Relaxed structures: WMo

Films of WMo with (001) faces were cut to different thicknesses. Each has the bulk's composition, and bare surfaces. Indices refer to the conventional cell of the ordered crystal (P21/m). On the cubic axes of the simpler crystal in which Mo and W aren't told apart, (001) is of the type {211}. The in-plane lattice was held at the bulk's, and all atoms relaxed.

WMo (P21/m), relaxed in PBE (GPAW):
{"group": "P2_1/m", "cell": {"a": 2.747, "b": 4.48, "c": 5.263, "beta": 100.03}, "sites": [["Mo", "2e", 0.3763, 0.75, 0.1253], ["W", "2e", 0.127, 0.25, 0.3749]]}

The (001) surface of WMo (P21/m), 5.2 Å film, relaxed in PBE (GPAW):
4
Lattice="2.7465 0 0 0 4.4797 0 0 0 16.8854" pbc="T T F"
Mo 1.717 1.12 6.679
W 2.713 3.36 7.794
W 0.951 1.12 9.092
Mo 1.947 3.36 10.207

The (001) surface of WMo (P21/m), 10.4 Å film, relaxed in PBE (GPAW):
8
Lattice="2.7465 0 0 0 4.4797 0 0 0 22.0707" pbc="T T F"
Mo 1.77 1.12 6.681
W 2.722 3.36 7.79
W 0.952 1.12 9.095
Mo 1.845 3.36 10.357
Mo 2.737 1.12 11.714
W 0.884 3.36 12.975
W 1.859 1.12 14.281
Mo 0.066 3.36 15.389

The (001) surface of WMo (P21/m), 15.6 Å film, relaxed in PBE (GPAW):
12
Lattice="2.7465 0 0 0 4.4797 0 0 0 27.256" pbc="T T F"
Mo 1.768 1.12 6.683
W 2.726 3.36 7.786
W 0.947 1.12 9.095
Mo 1.85 3.36 10.374
Mo 0.003 1.12 11.707
W 0.904 3.36 12.98
W 1.849 1.12 14.276
Mo 0.004 3.36 15.549
Mo 0.903 1.12 16.882
W 1.806 3.36 18.161
W 0.028 1.12 19.47
Mo 0.985 3.36 20.573

The (001) surface of WMo (P21/m), 20.7 Å film, relaxed in PBE (GPAW):
16
Lattice="2.7465 0 0 0 4.4797 0 0 0 32.4413" pbc="T T F"
Mo 1.763 1.12 6.681
W 2.721 3.36 7.787
W 0.939 1.12 9.096
Mo 1.842 3.36 10.376
Mo 2.744 1.12 11.707
W 0.9 3.36 12.978
W 1.845 1.12 14.278
Mo 0.006 3.36 15.564
Mo 0.918 1.12 16.877
W 1.826 3.36 18.163
W 0.024 1.12 19.463
Mo 0.927 3.36 20.734
Mo 1.829 1.12 22.066
W 2.732 3.36 23.345
W 0.95 1.12 24.654
Mo 1.908 3.36 25.76
